Orthorhombic NaScBi3Sb from first principles

NaScBi3Sb was built from NaScSb4 (Pm; itself made from CaSb2 by substitution) by replacing 75% of the Sb by Bi in an ordered pattern.

The geometry is from PBE (420 eV cutoff) under symmetry constraints. Single-point runs followed with r2SCAN. Values from the machine-learned potential PET-OMat-S follow a separate relaxation.

Computing times, on virtual CPUs of a shared Intel Xeon (Granite Rapids) server
Method | k-points | One run
PBE | 9×9×5 | 5.1 min on 1 CPU
r2SCAN | 9×9×5 | 2.9 min on 1 CPU
PET-OMat-S | n/a | under 1 s on 1 CPU
One run is the wall time to compute the 6-atom cell from scratch, at fixed geometry with those k-points, plus any analysis of its bands, orbitals and charges, which differs between methods.

The density of states is a broadened average over interpolated bands, and can be 20% or more from the value at the Fermi level itself.

The crystal is orthorhombic (Amm2). Its primitive cell in POSCAR format:
NaScBi3Sb
1.0
4.3989 0 -0.0766
0 4.6833 0
-2.0519 0 8.517
Na Sc Sb Bi
1 1 1 3
Direct
0.6007 0.5 0.7014
0.3968 0 0.2936
0.7696 0 0.0393
0.2525 0.5 0.0049
0.0524 0 0.6048
0.928 0.5 0.356

Method | Formation energy (eV/atom) | Volume per atom (Å³) | Density of states within 0.4 eV of E_F (states/eV per atom)
PBE | −0.288 | 29.12 | 0.43
PET-OMat-S | −0.270 | 30.11 | n/a
r2SCAN | n/a | n/a | 0.38

It has no band gap in PBE, and the states at the Fermi level are mainly Bi p and Sc d.

At 0 K, PET-OMat-S finds almost no stiffness against one strain.